Relaxed structures: Ba3IrMn2O9

Biaxial strain was applied to Ba3IrMn2O9 in the (0001) plane. Positive strain is tensile. The atoms and the rest of the lattice relaxed, so that the only stress is the imposed one.

Ba3IrMn2O9 (R3m), spin-polarized, relaxed in PBEsol (Quantum ESPRESSO):
{"group": "R3m", "cell": {"a": 5.623, "c": 21.382}, "sites": [["Ba", "3a", 0, 0, 0.2221], ["Ba", "3a", 0, 0, 0.7787], ["Ba", "3a", 0, 0, 0.9995], ["Ir", "3a", 0, 0, 0.4996], ["Mn", "3a", 0, 0, 0.38], ["Mn", "3a", 0, 0, 0.6215], ["O", "9b", 0.0005, 0.5003, 0.0001], ["O", "9b", 0.0306, 0.5153, 0.229], ["O", "9b", 0.1809, 0.3617, 0.1038]]}

Ba3IrMn2O9 (R3m), -1.5% biaxial strain in the (0001) plane, spin-polarized, relaxed in PBEsol (Quantum ESPRESSO):
{"group": "R3m", "cell": {"a": 5.539, "c": 21.552}, "sites": [["Ba", "3a", 0, 0, 0.2221], ["Ba", "3a", 0, 0, 0.7786], ["Ba", "3a", 0, 0, 0.9995], ["Ir", "3a", 0, 0, 0.4996], ["Mn", "3a", 0, 0, 0.3803], ["Mn", "3a", 0, 0, 0.6212], ["O", "9b", 0.0006, 0.5003, 0.0001], ["O", "9b", 0.0283, 0.5141, 0.229], ["O", "9b", 0.1795, 0.3591, 0.1038]]}

Ba3IrMn2O9 (R3m), -3% biaxial strain in the (0001) plane, spin-polarized, relaxed in PBEsol (Quantum ESPRESSO):
{"group": "R3m", "cell": {"a": 5.454, "c": 21.743}, "sites": [["Ba", "3a", 0, 0, 0.2221], ["Ba", "3a", 0, 0, 0.7785], ["Ba", "3a", 0, 0, 0.9994], ["Ir", "3a", 0, 0, 0.4996], ["Mn", "3a", 0, 0, 0.3806], ["Mn", "3a", 0, 0, 0.6208], ["O", "9b", 0.0007, 0.5003, 0.0001], ["O", "9b", 0.0257, 0.5129, 0.2291], ["O", "9b", 0.1784, 0.3568, 0.1038]]}

Ba3IrMn2O9 (R3m), -4.5% biaxial strain in the (0001) plane, spin-polarized, relaxed in PBEsol (Quantum ESPRESSO):
{"group": "R3m", "cell": {"a": 5.37, "c": 21.936}, "sites": [["Ba", "3a", 0, 0, 0.0006], ["Ba", "3a", 0, 0, 0.2216], ["Ba", "3a", 0, 0, 0.7781], ["Ir", "3a", 0, 0, 0.5003], ["Mn", "3a", 0, 0, 0.3796], ["Mn", "3a", 0, 0, 0.6192], ["O", "9b", 0.0212, 0.5106, 0.2295], ["O", "9b", 0.167, 0.334, 0.3332], ["O", "9b", 0.1782, 0.3565, 0.1042]]}

Ba3IrMn2O9 (R3m), -4.5% biaxial strain in the (0001) plane, other dimensions held, spin-polarized, relaxed in PBEsol (Quantum ESPRESSO):
{"group": "R3m", "cell": {"a": 5.37, "c": 21.383}, "sites": [["Ba", "3a", 0, 0, 0.0007], ["Ba", "3a", 0, 0, 0.22], ["Ba", "3a", 0, 0, 0.7793], ["Ir", "3a", 0, 0, 0.5009], ["Mn", "3a", 0, 0, 0.379], ["Mn", "3a", 0, 0, 0.6186], ["O", "9b", 0.0152, 0.5076, 0.2295], ["O", "9b", 0.1672, 0.3344, 0.333], ["O", "9b", 0.1771, 0.3542, 0.1046]]}
